Relaxed structures: Ga4Al3N3P4

In Ga4Al3N3P4, one N atom in 9 (next to 4 Al) was replaced by C or S. All runs used one cell of 42 atoms, in which the atoms and the lattice relaxed.

Ga4Al3N3P4 (Cm), relaxed in r2SCAN+D3(BJ)-ATM:
{"group": "Cm", "cell": {"a": 6.118, "b": 3.532, "c": 20.536, "beta": 95.7}, "sites": [["Al", "2a", 0.0723, 0.5, 0.7169], ["Al", "2a", 0.1453, 0, 0.4358], ["Al", "2a", 0.278, 0, 0.834], ["Ga", "2a", 0.2183, 0.5, 0.155], ["Ga", "2a", 0.3517, 0.5, 0.555], ["Ga", "2a", 0.4385, 0, 0.3155], ["Ga", "2a", 0.4984, 0.5, 0.9951], ["N", "2a", 0.1031, 0.5, 0.8096], ["N", "2a", 0.1758, 0, 0.5272], ["N", "2a", 0.4705, 0, 0.4112], ["P", "2a", 0.0361, 0, 0.1086], ["P", "2a", 0.2561, 0.5, 0.2682], ["P", "2a", 0.3162, 0, 0.9488], ["P", "2a", 0.3897, 0.5, 0.6691]]}

Ga4Al3N3P4 (Cm), relaxed in PBE0-1/3:
{"group": "Cm", "cell": {"a": 6.125, "b": 3.535, "c": 20.51, "beta": 95.71}, "sites": [["Al", "2a", 0.0723, 0.5, 0.7166], ["Al", "2a", 0.1451, 0, 0.4355], ["Al", "2a", 0.2783, 0, 0.8346], ["Ga", "2a", 0.2183, 0.5, 0.1548], ["Ga", "2a", 0.3516, 0.5, 0.555], ["Ga", "2a", 0.4384, 0, 0.3153], ["Ga", "2a", 0.4985, 0.5, 0.9951], ["N", "2a", 0.1031, 0.5, 0.809], ["N", "2a", 0.1757, 0, 0.5271], ["N", "2a", 0.4704, 0, 0.4115], ["P", "2a", 0.0363, 0, 0.1089], ["P", "2a", 0.2561, 0.5, 0.2688], ["P", "2a", 0.3163, 0, 0.9486], ["P", "2a", 0.3897, 0.5, 0.669]]}

C substituting for N (next to 4 Al) in Ga4Al3N3P4 (Cm), 1 in 9, spin-polarized, relaxed in r2SCAN:
42
Lattice="-5.2901 -3.0548 0.0001 -5.2896 3.0539 0.0003 1.7639 -1.0184 -20.7018" pbc="T T T"
Ga -5.289 -1.006 -20.63
Ga -1.751 -1.025 -20.63
Ga -3.537 2.029 -20.63
P -5.29 -3.036 -19.652
P -7.07 -0.011 -19.652
P -3.509 -0.01 -19.652
Al -7.043 0.005 -17.238
Al -3.536 0.005 -17.238
Al 0.001 -0.012 -17.238
C -5.289 1.017 -16.791
N -3.526 -2.037 -16.749
N -1.763 1.018 -16.749
Al -3.526 -2.037 -14.864
Al -1.763 1.018 -14.864
Al -5.289 1.017 -14.849
P -8.811 -1.016 -13.805
P -5.29 -1.025 -13.805
P -1.768 -1.016 -13.805
Ga -8.81 -1.015 -11.482
Ga -5.29 -1.026 -11.482
Ga -1.769 -1.015 -11.482
N -7.049 0.001 -10.885
N -3.529 0.001 -10.885
N 0 -0.004 -10.885
Al -7.051 0 -9.021
Al -3.529 0.001 -9.021
Al 0.001 -0.002 -9.022
N -7.053 -2.035 -8.499
N -3.528 -2.038 -8.499
N -5.288 1.017 -8.496
Ga -7.053 -2.034 -6.548
Ga -3.529 -2.038 -6.548
Ga -5.287 1.016 -6.546
P -5.29 -1.019 -5.551
P -1.764 -1.018 -5.565
P -3.526 2.036 -5.551
Ga -5.289 -1.019 -3.224
Ga -1.763 -1.018 -3.245
Ga -3.526 2.036 -3.224
P -7.053 0.006 -2.268
P -3.52 -0.004 -2.268
P -0.006 -0.004 -2.268

C substituting for N (next to 4 Al) in Ga4Al3N3P4 (Cm), 1 in 9, spin-polarized, relaxed in PBEsol:
42
Lattice="-5.2731 -3.045 0.0002 -5.2725 3.044 0.0004 1.7587 -1.0153 -20.7309" pbc="T T T"
Ga -5.272 -1.001 -20.665
Ga -1.744 -1.023 -20.665
Ga -3.527 2.021 -20.665
P -5.273 -3.024 -19.672
P -7.048 -0.011 -19.672
P -3.496 -0.011 -19.672
Al -7.024 0.002 -17.259
Al -3.519 0.002 -17.259
Al 0.001 -0.006 -17.259
N -3.514 -2.031 -16.784
C -5.272 1.014 -16.826
N -1.756 1.014 -16.784
Al -3.514 -2.03 -14.894
Al -5.272 1.014 -14.881
Al -1.756 1.014 -14.894
P -8.783 -1.014 -13.813
P -5.272 -1.021 -13.813
P -1.761 -1.013 -13.813
Ga -8.781 -1.012 -11.481
Ga -5.272 -1.023 -11.481
Ga -1.764 -1.012 -11.481
N -7.026 0.002 -10.901
N -3.518 0.001 -10.901
N 0 -0.005 -10.901
Al -7.028 0 -9.029
Al -3.517 0.001 -9.029
Al 0.001 -0.002 -9.029
N -7.03 -2.028 -8.517
N -3.517 -2.031 -8.517
N -5.271 1.013 -8.513
Ga -7.03 -2.026 -6.567
Ga -3.519 -2.032 -6.567
Ga -5.269 1.012 -6.564
P -8.788 -1.015 -5.556
P -5.273 -1.016 -5.556
P -1.758 -1.015 -5.573
Ga -1.757 -1.015 -3.26
Ga -5.272 -1.016 -3.235
Ga -3.514 2.029 -3.235
P -7.03 0.008 -2.266
P -3.507 -0.005 -2.266
P -0.007 -0.005 -2.267

C substituting for N (next to 4 Al) in Ga4Al3N3P4 (Cm), 1 in 9, spin-polarized, relaxed in r2SCAN+D3(BJ)-ATM:
42
Lattice="-5.2714 -3.0438 0.0001 -5.2711 3.0433 0.0002 1.7577 -1.0148 -20.6506" pbc="T T T"
Ga -5.271 -1.002 -20.58
Ga -1.745 -1.022 -20.58
Ga -3.525 2.022 -20.58
P -5.271 -3.024 -19.601
P -7.045 -0.01 -19.601
P -3.496 -0.01 -19.601
Al -7.02 0.004 -17.197
Al -3.522 0.004 -17.197
Al 0 -0.01 -17.197
C -5.271 1.014 -16.754
N -3.514 -2.03 -16.711
N -1.756 1.014 -16.711
Al -3.514 -2.029 -14.83
Al -5.271 1.014 -14.816
Al -1.757 1.014 -14.83
P -8.78 -1.012 -13.769
P -5.271 -1.021 -13.769
P -1.761 -1.012 -13.769
Ga -8.779 -1.011 -11.452
Ga -5.271 -1.022 -11.453
Ga -1.763 -1.011 -11.453
N -7.024 0.002 -10.858
N -3.517 0.001 -10.859
N 0 -0.004 -10.859
Al -7.026 0 -8.998
Al -3.517 0.001 -8.998
Al 0.001 -0.002 -8.998
N -7.028 -2.028 -8.479
N -3.516 -2.03 -8.479
N -5.27 1.013 -8.476
Ga -7.028 -2.026 -6.532
Ga -3.517 -2.031 -6.532
Ga -5.268 1.013 -6.529
P -5.271 -1.015 -5.535
P -1.758 -1.014 -5.549
P -3.514 2.029 -5.535
Ga -5.271 -1.015 -3.217
Ga -1.757 -1.015 -3.238
Ga -3.513 2.029 -3.217
P -7.028 0.007 -2.26
P -3.507 -0.004 -2.26
P -0.006 -0.004 -2.26

C substituting for N (next to 4 Al) in Ga4Al3N3P4 (Cm), 1 in 9, spin-polarized, relaxed in HSE06:
42
Lattice="-5.2891 -3.0517 -0.0007 -5.2908 3.0547 -0.0015 1.7592 -1.0157 -20.7126" pbc="T T T"
Ga -5.291 -1.002 -20.642
Ga -1.753 -1.023 -20.64
Ga -3.54 2.03 -20.642
P -5.295 -3.028 -19.646
P -7.077 -0.005 -19.647
P -3.515 -0.006 -19.645
Al -7.05 0.01 -17.227
Al -3.541 0.009 -17.226
Al -0.006 -0.007 -17.226
C -5.296 1.022 -16.791
N -3.531 -2.031 -16.748
N -1.769 1.021 -16.748
Al -3.535 -2.03 -14.861
Al -1.772 1.023 -14.861
Al -5.3 1.025 -14.846
P -8.812 -1.014 -13.819
P -5.289 -1.021 -13.819
P -1.766 -1.015 -13.817
Ga -8.81 -1.011 -11.502
Ga -5.29 -1.024 -11.501
Ga -1.77 -1.013 -11.5
N -7.051 0.005 -10.897
N -3.531 0.003 -10.896
N -0.001 -0.003 -10.896
Al -7.052 0.003 -9.037
Al -3.53 0.003 -9.036
Al 0 -0.002 -9.035
N -7.054 -2.031 -8.513
N -3.529 -2.035 -8.513
N -5.29 1.019 -8.51
Ga -7.053 -2.03 -6.563
Ga -3.53 -2.036 -6.562
Ga -5.288 1.018 -6.56
P -5.292 -1.016 -5.566
P -1.766 -1.016 -5.579
P -3.529 2.038 -5.566
Ga -1.763 -1.017 -3.255
Ga -5.289 -1.017 -3.234
Ga -3.526 2.036 -3.234
P -7.055 0.011 -2.271
P -3.523 -0.001 -2.269
P -0.009 -0.003 -2.269

S substituting for N (next to 4 Al) in Ga4Al3N3P4 (Cm), 1 in 9, spin-polarized, relaxed in r2SCAN:
42
Lattice="-5.387 -3.1091 0.0003 -5.3879 3.1107 0.0005 1.7975 -1.0378 -20.5408" pbc="T T T"
Ga -5.386 -1.034 -20.492
Ga -1.793 -1.038 -20.492
Ga -3.593 2.072 -20.492
P -5.386 -3.095 -19.551
P -7.195 -0.007 -19.551
P -3.577 -0.008 -19.551
Al -5.386 -2.741 -17.236
Al -7.502 -0.183 -17.236
Al -3.272 -0.184 -17.237
N -3.59 -2.073 -16.658
S -5.387 1.037 -16.688
N -1.795 1.036 -16.658
Al -3.59 -2.074 -14.719
Al -1.794 1.036 -14.719
Al -5.386 1.036 -14.382
P -5.385 -1.106 -13.704
P -8.917 -1.002 -13.704
P -1.853 -1.003 -13.704
Ga -5.387 -1.058 -11.324
Ga -8.96 -1.024 -11.324
Ga -1.815 -1.025 -11.324
N -7.18 0.004 -10.798
N -3.595 0.002 -10.798
N -0.001 -0.004 -10.798
Al -7.179 0.001 -8.925
Al -3.596 0.003 -8.925
Al 0.003 -0.004 -8.925
N -7.182 -2.07 -8.422
N -3.593 -2.075 -8.423
N -5.384 1.036 -8.419
Ga -7.183 -2.069 -6.463
Ga -3.594 -2.075 -6.464
Ga -5.384 1.035 -6.46
P -8.978 -1.035 -5.516
P -5.387 -1.037 -5.516
P -1.796 -1.036 -5.533
Ga -5.387 -1.037 -3.191
Ga -1.795 -1.037 -3.216
Ga -3.591 2.073 -3.191
P -7.182 0.01 -2.277
P -3.582 -0.005 -2.277
P -0.007 -0.006 -2.277

S substituting for N (next to 4 Al) in Ga4Al3N3P4 (Cm), 1 in 9, spin-polarized, relaxed in PBEsol:
42
Lattice="-5.3751 -3.102 0.0003 -5.3763 3.104 0.0006 1.7939 -1.0357 -20.5274" pbc="T T T"
Ga -5.374 -1.033 -20.479
Ga -1.79 -1.035 -20.479
Ga -3.583 2.068 -20.479
P -5.374 -3.091 -19.534
P -7.177 -0.006 -19.534
P -3.572 -0.006 -19.534
Al -5.375 -2.73 -17.219
Al -7.489 -0.185 -17.219
Al -3.261 -0.186 -17.219
S -5.375 1.035 -16.691
N -3.583 -2.068 -16.649
N -1.791 1.034 -16.649
Al -3.581 -2.069 -14.712
Al -1.79 1.034 -14.712
Al -5.374 1.034 -14.383
P -5.373 -1.106 -13.686
P -8.895 -0.998 -13.685
P -1.851 -1 -13.686
Ga -5.375 -1.052 -11.312
Ga -8.943 -1.024 -11.312
Ga -1.808 -1.025 -11.312
N -7.163 0.005 -10.794
N -3.588 0.003 -10.794
N -0.001 -0.005 -10.794
Al -7.163 0.001 -8.913
Al -3.588 0.003 -8.913
Al 0.002 -0.004 -8.914
N -7.166 -2.065 -8.425
N -3.585 -2.07 -8.426
N -5.373 1.033 -8.42
Ga -7.167 -2.063 -6.466
Ga -3.587 -2.07 -6.466
Ga -5.372 1.033 -6.461
P -8.958 -1.032 -5.512
P -5.375 -1.035 -5.512
P -1.792 -1.034 -5.531
Ga -5.374 -1.034 -3.19
Ga -1.791 -1.035 -3.218
Ga -3.583 2.069 -3.19
P -7.166 0.011 -2.273
P -3.573 -0.005 -2.273
P -0.007 -0.007 -2.273

S substituting for N (next to 4 Al) in Ga4Al3N3P4 (Cm), 1 in 9, spin-polarized, relaxed in r2SCAN+D3(BJ)-ATM:
42
Lattice="-5.3684 -3.0985 0.0003 -5.3692 3.0999 0.0005 1.7914 -1.0342 -20.4859" pbc="T T T"
Ga -5.368 -1.031 -20.438
Ga -1.786 -1.035 -20.438
Ga -3.58 2.065 -20.438
P -5.367 -3.085 -19.497
P -7.169 -0.007 -19.496
P -3.566 -0.007 -19.496
Al -5.368 -2.732 -17.189
Al -7.475 -0.183 -17.189
Al -3.261 -0.183 -17.189
N -3.578 -2.066 -16.614
S -5.368 1.033 -16.646
N -1.789 1.033 -16.614
Al -3.577 -2.067 -14.681
Al -1.788 1.032 -14.681
Al -5.367 1.033 -14.345
P -5.366 -1.103 -13.665
P -8.885 -0.998 -13.665
P -1.847 -0.999 -13.665
Ga -5.369 -1.053 -11.294
Ga -8.93 -1.022 -11.294
Ga -1.807 -1.022 -11.294
N -7.155 0.004 -10.771
N -3.583 0.003 -10.771
N -0.001 -0.004 -10.771
Al -7.154 0.001 -8.9
Al -3.583 0.003 -8.9
Al 0.002 -0.004 -8.901
N -7.157 -2.063 -8.403
N -3.581 -2.068 -8.403
N -5.366 1.032 -8.399
Ga -7.158 -2.061 -6.447
Ga -3.582 -2.068 -6.448
Ga -5.365 1.032 -6.444
P -8.947 -1.032 -5.5
P -5.368 -1.033 -5.5
P -1.789 -1.033 -5.517
Ga -5.368 -1.033 -3.183
Ga -1.789 -1.033 -3.208
Ga -3.578 2.066 -3.183
P -7.157 0.01 -2.269
P -3.57 -0.005 -2.269
P -0.007 -0.006 -2.269
